Computed properties of Ba2BeO3 (Cmce)

This crystal was derived from Ba2ZnO3 (C2/c) by replacing Zn by Be.

Method
Structure relaxed by PBEsol in the program VASP. Also run on that structure: the hybrid PBE0@PBE (GPAW). Relaxed separately: the machine-learned potential MACE-MPA-0.

Computing times, on virtual CPUs of a shared server
Method | k-points | One run
PBEsol (VASP) | 4×4×2 | not given
PBE0@PBE (GPAW) | 2×2×1 | 2.4 min on 6 CPUs
MACE-MPA-0 | n/a | under 1 s on 1 CPU
One run is the wall time to compute the 24-atom cell from scratch, at fixed geometry with those k-points, plus any analysis of its bands, orbitals and charges, which differs between methods.

An atom moved by 1.0 Å as the cell relaxed, so its bonds may not be those that it was built with.

Structure
{"space_group": "Cmce (No. 64)", "abc_angstrom": [5.455, 11.148, 12.003], "angles": [90, 90, 90], "sites": [["O", "8f", 0, 0.1667, 0.0599], ["O", "8e", 0.25, 0.2425, 0.25], ["O", "8f", 0, 0.4124, 0.1327], ["Be", "8f", 0, 0.2613, 0.1697], ["Ba", "8f", 0, 0.4382, 0.3534], ["Ba", "8f", 0, 0.1461, 0.4186]]}

Properties
Property | Method and value
Band gap (eV) | PBEsol gives 2.90, PBE0@PBE gives 5.22
Formation energy (eV/atom) | PBEsol gives −2.717, MACE-MPA-0 gives −2.673
Volume per atom (Å³) | PBEsol gives 15.21, MACE-MPA-0 gives 16.18
Bulk modulus (GPa) | MACE-MPA-0 gives 80
Harmonic-mean electron mass (m_e) | PBEsol gives 0.651

In PBEsol the gap is nearly direct; the valence edge is mainly O p; the conduction edge is mainly Ba d.

Stability
At 0 K, MACE-MPA-0 finds no imaginary vibration at the zone centre.